Crystal record: Sm2MnNiO6 (P21/c)

The starting structure is Materials Project mp-555010.

VASP relaxed the atoms and the lattice in PBE+U, with PBE PAW potentials (O, Mn_pv, Ni_pv, Sm_3), a 520 eV cutoff, Gaussian smearing of 0.05 eV, U = 3.9 eV on Mn d, U = 6.2 eV on Ni d and 5×4×3 k-points along the computed cell's own vectors. r2SCAN was run once at that geometry, with no U, from the same starting spins. The spins are collinear and spin–orbit coupling is left out, so no moment has an orbital part. An atom's moment is the part within a sphere round it, so the atoms' moments needn't add up to the cell's. In a test, such moments on V to Ni lay typically 0.2 to 0.4 μB from measured ordered moments. In a test, a search of spin orders like the one below ended with antiparallel spins for three in four known antiferromagnets, and with parallel ones for seven in eight ferromagnets.

Computing times, on virtual CPUs of a shared server
Method | k-points | Work | Runs | Total CPU time
PBE+U (VASP) | 5×4×3 | 1 cell of 20 atoms, relaxed | 8 | 4.4 h
r2SCAN (VASP) | 5×4×3 | 1 cell of 20 atoms, fixed geometry | 1 | 56 min
A total includes any relaxation, mostly from another method's geometry, and further runs for band edges, spin states, other properties or references, whose cells and meshes can differ.

The 4f electrons of Sm are frozen in the core, as in Sm³⁺, so no computed moment includes theirs. By Hund's rules the free ion has 0.71 μB, from spin and orbit together, and a crystal's field can lower that. The PBE+U formation energy is against the pure elements, each relaxed by the same method but with no U on Mn or Ni. It includes the fitted corrections of Wang et al. (2021) that the Materials Project uses: −0.687 eV for each O, −1.668 eV for each Mn and −2.541 eV for each Ni. In a test on known compounds, such values lay typically 0.05 eV per atom from measured enthalpies, and over 0.18 in one case of ten. It doesn't show whether the crystal is stable against other compounds.

The crystal is monoclinic, P21/c (No. 14), with a = 5.371 Å, b = 5.609 Å, c = 9.354 Å, β = 124.9°. These and the sites are of the conventional cell, and the computed one has 20 atoms.

Element | Site | Position | Spin moment in PBE+U, without the 4f electrons of Sm (μB) | Spin moment in r2SCAN, without the 4f electrons of Sm (μB)
O | 4e | 0.6479, 0.0276, 0.2420 | 0.00 | 0.05
O | 4e | 0.8378, 0.1938, 0.0473 | 0.00 | 0.05
O | 4e | 0.2579, 0.2124, 0.4491 | 0.00 | 0.05
Mn | 2b | 1/2, 0, 0 | 3.19 | 3.00
Ni | 2c | 0, 0, 1/2 | 1.74 | 1.60
Sm | 4e | 0.2336, 0.9378, 0.2491 | 0.01 | 0.01

Property | Method and value
Net spin moment of the 20-atom cell, without the 4f electrons of Sm | PBE+U gives 10.00 μB, r2SCAN gives 10.00 μB
Formation energy | PBE+U gives −2.820 eV/atom
Volume | PBE+U gives 11.56 Å³ per atom

In PBE+U the state given has parallel spins, and a gap at the computed k-points. Its spins started with sizes of 5 μB on Mn and 1 μB on Ni. The crystal was first relaxed from a start with parallel spins, and two other patterns of signs were then tried at that geometry. The first state is the one given. The nearest other had antiparallel spins that cancel, and lay 23 meV per atom of Mn or Ni above it. An order that wasn't tried may lie lower. The relaxation kept the symmetry of the atoms and their starting spins. Any distortions of under 0.02 Å were then averaged out.

The measured saturation moment per atom is 0.521 μB at 5 K (Nasir et al., 2018; the middle of 3 reports; it includes the orbital moment).